Relaxed structures: Rb2SbCl6

In Rb2SbCl6, one Cl atom in 24 was replaced by S or Br. All runs used one cell of 36 atoms, in which the atoms and the lattice relaxed.

Rb2SbCl6 (Fm-3m), relaxed in PBEsol (VASP):
{"group": "Fm-3m", "cell": {"a": 10.105}, "sites": [["Cl", "24e", 0, 0, 0.2485], ["Rb", "8c", 0.25, 0.25, 0.25], ["Sb", "4a", 0, 0, 0]]}

S substituting for Cl in Rb2SbCl6 (Fm-3m), 1 in 24, relaxed in PBEsol (VASP):
{"group": "P4mm", "cell": {"a": 10.076, "c": 10.122}, "sites": [["Cl", "1a", 0, 0, 0.2441], ["Cl", "1a", 0, 0, 0.753], ["Cl", "1b", 0.5, 0.5, 0.2312], ["Cl", "2c", 0, 0.5, 0.2498], ["Cl", "2c", 0, 0.5, 0.7484], ["Cl", "4e", 0, 0.2469, 0.9989], ["Cl", "4e", 0, 0.2501, 0.4994], ["Cl", "4f", 0.2504, 0.5, 0.4977], ["Cl", "4f", 0.2561, 0.5, 0.0116], ["Rb", "4d", 0.2503, 0.2503, 0.2536], ["Rb", "4d", 0.2559, 0.2559, 0.7474], ["S", "1b", 0.5, 0.5, 0.7584], ["Sb", "1a", 0, 0, 0.9977], ["Sb", "1b", 0.5, 0.5, 0.9868], ["Sb", "2c", 0, 0.5, 0.4989]]}

Br substituting for Cl in Rb2SbCl6 (Fm-3m), 1 in 24, relaxed in PBEsol (VASP):
{"group": "P4mm", "cell": {"a": 10.15, "c": 10.103}, "sites": [["Br", "1b", 0.5, 0.5, 0.7366], ["Cl", "1a", 0, 0, 0.2541], ["Cl", "1a", 0, 0, 0.7476], ["Cl", "1b", 0.5, 0.5, 0.2494], ["Cl", "2c", 0, 0.5, 0.2533], ["Cl", "2c", 0, 0.5, 0.7456], ["Cl", "4e", 0, 0.252, 0.0008], ["Cl", "4e", 0, 0.2548, 0.4996], ["Cl", "4f", 0.2448, 0.5, 0.4989], ["Cl", "4f", 0.2515, 0.5, 0.0028], ["Rb", "4d", 0.245, 0.245, 0.7576], ["Rb", "4d", 0.2474, 0.2474, 0.2435], ["Sb", "1a", 0, 0, 0.0013], ["Sb", "1b", 0.5, 0.5, 0.0016], ["Sb", "2c", 0, 0.5, 0.4992]]}
